Relaxed structures: Nb4AsP3

In Nb4AsP3, one Nb atom in 16 (site 1 of 6) was replaced by Ti or Mo. All runs used one cell of 32 atoms, in which the atoms and the lattice relaxed.

Nb4AsP3 (Pmm2), relaxed in BEEF-vdW (VASP):
{"group": "Pmm2", "cell": {"a": 3.375, "b": 6.763, "c": 11.519}, "sites": [["As", "1a", 0, 0, 0.9144], ["As", "1d", 0.5, 0.5, 0.174], ["Nb", "1a", 0, 0, 0.5007], ["Nb", "1b", 0, 0.5, 0.4992], ["Nb", "1c", 0.5, 0, 0.7416], ["Nb", "1d", 0.5, 0.5, 0.7481], ["Nb", "2g", 0, 0.2388, 0.2548], ["Nb", "2h", 0.5, 0.2555, 0.9999], ["P", "1b", 0, 0.5, 0.9166], ["P", "1c", 0.5, 0, 0.1654], ["P", "2g", 0, 0.252, 0.6653], ["P", "2h", 0.5, 0.2488, 0.4195]]}

Ti substituting for Nb (site 1 of 6) in Nb4AsP3 (Pmm2), 1 in 16, relaxed in r2SCAN (VASP):
32
Lattice="6.7174 0 0 0 6.7307 0 -3.3587 0 11.5531" pbc="T T T"
Nb 1.679 1.718 0.004
Nb 5.038 1.718 0.004
Nb 1.679 5.013 0.004
Nb 5.038 5.013 0.004
P 1.68 0 1.917
P 5.037 0 1.917
As 1.682 3.365 2.004
As 5.035 3.365 2.004
Nb 0 1.617 2.949
Nb 3.359 1.612 2.949
Nb 0 5.114 2.949
Nb 3.359 5.119 2.949
P 1.68 1.665 4.847
P 5.038 1.665 4.847
P 1.68 5.066 4.847
P 5.038 5.066 4.847
Nb 0 0 5.788
Ti 3.359 0 5.774
Nb 0 3.365 5.758
Nb 3.359 3.365 5.767
P 0 1.692 7.685
P 3.359 1.69 7.658
P 0 5.039 7.685
P 3.359 5.041 7.658
Nb -1.67 0 8.583
Nb 1.67 0 8.583
Nb -1.688 3.365 8.643
Nb 1.688 3.365 8.643
As 0 0 10.569
As 3.359 0 10.563
P 0 3.365 10.585
P 3.359 3.365 10.591

Ti substituting for Nb (site 1 of 6) in Nb4AsP3 (Pmm2), 1 in 16, relaxed in PBEsol (GPAW):
32
Lattice="6.6579 0 0 0 6.7146 0 -3.329 0 11.3961" pbc="T T T"
Nb 1.665 1.714 0.005
Nb 4.993 1.714 0.005
Nb 1.665 5.001 0.005
Nb 4.993 5.001 0.005
P 1.665 0 1.891
P 4.993 0 1.891
As 1.667 3.357 1.983
As 4.991 3.357 1.983
Nb 0 1.61 2.903
Nb 3.329 1.607 2.902
Nb 0 5.105 2.903
Nb 3.329 5.108 2.902
P 1.668 1.658 4.789
P 4.989 1.658 4.789
P 1.668 5.057 4.789
P 4.989 5.057 4.789
Nb 0 0 5.705
Ti 3.329 0 5.694
Nb 0 3.357 5.676
Nb 3.329 3.357 5.683
P 0 1.689 7.581
P 3.329 1.683 7.554
P 0 5.026 7.581
P 3.329 5.032 7.554
Nb -1.658 0 8.462
Nb 1.658 0 8.462
Nb -1.673 3.357 8.52
Nb 1.673 3.357 8.52
As 0 0 10.43
As 3.329 0 10.426
P 0 3.357 10.442
P 3.329 3.357 10.449

Ti substituting for Nb (site 1 of 6) in Nb4AsP3 (Pmm2), 1 in 16, relaxed in BEEF-vdW (VASP):
32
Lattice="6.7319 0 0 0 6.7602 0 -3.366 0 11.5363" pbc="T T T"
Nb 1.683 1.729 0.003
Nb 5.049 1.729 0.003
Nb 1.683 5.031 0.003
Nb 5.049 5.031 0.003
P 1.683 0 1.911
P 5.049 0 1.911
As 1.686 3.38 2.012
As 5.046 3.38 2.012
Nb 0 1.616 2.947
Nb 3.366 1.611 2.945
Nb 0 5.145 2.947
Nb 3.366 5.15 2.945
P 1.686 1.668 4.846
P 5.046 1.668 4.846
P 1.686 5.092 4.846
P 5.046 5.092 4.846
Nb 0 3.38 5.746
Nb 0 0 5.779
Ti 3.366 0 5.766
Nb 3.366 3.38 5.754
P 3.366 1.696 7.645
P 3.366 5.064 7.645
P 0 1.702 7.673
P 0 5.058 7.673
Nb -1.675 0 8.56
Nb 1.675 0 8.56
Nb -1.693 3.38 8.626
Nb 1.693 3.38 8.626
As 3.366 0 10.549
As 0 0 10.553
P 0 3.38 10.569
P 3.366 3.38 10.575

Mo substituting for Nb (site 1 of 6) in Nb4AsP3 (Pmm2), 1 in 16, relaxed in r2SCAN (VASP):
32
Lattice="6.7326 0 0 0 6.7096 0 -3.3663 0 11.5019" pbc="T T T"
Nb 1.685 1.708 0.001
Nb 5.048 1.708 0.001
Nb 1.685 5.002 0.001
Nb 5.048 5.002 0.001
P 1.682 0 1.907
P 5.051 0 1.907
As 1.68 3.355 1.995
As 5.053 3.355 1.995
Nb 0 1.605 2.932
Nb 3.366 1.608 2.932
Nb 0 5.105 2.932
Nb 3.366 5.101 2.932
P 1.699 1.649 4.83
P 5.033 1.649 4.83
P 1.699 5.061 4.83
P 5.033 5.061 4.83
Nb 3.366 3.355 5.74
Nb 0 0 5.768
Mo 3.366 0 5.762
Nb 0 3.355 5.76
P 3.366 1.676 7.633
P 3.366 5.033 7.633
P 0 1.691 7.654
P 0 5.018 7.654
Nb -1.698 0 8.528
Nb 1.698 0 8.528
Nb -1.686 3.355 8.601
Nb 1.686 3.355 8.601
As 0 0 10.507
As 3.366 0 10.517
P 0 3.355 10.539
P 3.366 3.355 10.537

Mo substituting for Nb (site 1 of 6) in Nb4AsP3 (Pmm2), 1 in 16, relaxed in PBEsol (GPAW):
32
Lattice="6.6954 0 0 0 6.6722 0 -3.3477 0 11.3582" pbc="T T T"
P 1.673 0 1.881
P 5.023 0 1.881
As 1.671 3.336 1.976
As 5.024 3.336 1.976
Nb 0 1.594 2.893
Nb 3.348 1.596 2.894
Nb 0 5.078 2.893
Nb 3.348 5.076 2.894
P 1.688 1.64 4.773
P 5.007 1.64 4.773
P 1.688 5.033 4.773
P 5.007 5.033 4.773
Nb 0 0 5.694
Mo 3.348 0 5.689
Nb 0 3.336 5.682
Nb 3.348 3.336 5.661
P 3.348 1.668 7.543
P 3.348 5.004 7.543
P 0 1.683 7.565
P 0 4.99 7.565
Nb -1.687 0 8.419
Nb 1.687 0 8.419
Nb -1.678 3.336 8.492
Nb 1.678 3.336 8.492
As 0 0 10.379
As 3.348 0 10.389
P 0 3.336 10.408
P 3.348 3.336 10.407
Nb -1.672 1.699 11.356
Nb 1.672 1.699 11.356
Nb -1.672 4.973 11.356
Nb 1.672 4.973 11.356

Mo substituting for Nb (site 1 of 6) in Nb4AsP3 (Pmm2), 1 in 16, relaxed in BEEF-vdW (VASP):
32
Lattice="6.7539 0 0 0 6.7343 0 -3.3769 0 11.4887" pbc="T T T"
P 1.688 0 1.9
P 5.066 0 1.9
As 1.685 3.367 2.002
As 5.068 3.367 2.002
Nb 0 1.603 2.929
Nb 3.377 1.606 2.93
Nb 0 5.131 2.929
Nb 3.377 5.128 2.93
P 1.703 1.655 4.828
P 5.051 1.655 4.828
P 1.703 5.079 4.828
P 5.051 5.079 4.828
Nb 0 3.367 5.75
Nb 3.377 3.367 5.73
Nb 0 0 5.761
Mo 3.377 0 5.756
P 0 1.699 7.648
P 3.377 1.685 7.628
P 0 5.035 7.648
P 3.377 5.049 7.628
Nb -1.703 0 8.51
Nb 1.703 0 8.51
Nb -1.691 3.367 8.591
Nb 1.691 3.367 8.591
As 0 0 10.494
As 3.377 0 10.504
P 0 3.367 10.527
P 3.377 3.367 10.526
Nb -1.687 1.718 11.487
Nb 1.687 1.718 11.487
Nb -1.687 5.016 11.487
Nb 1.687 5.016 11.487
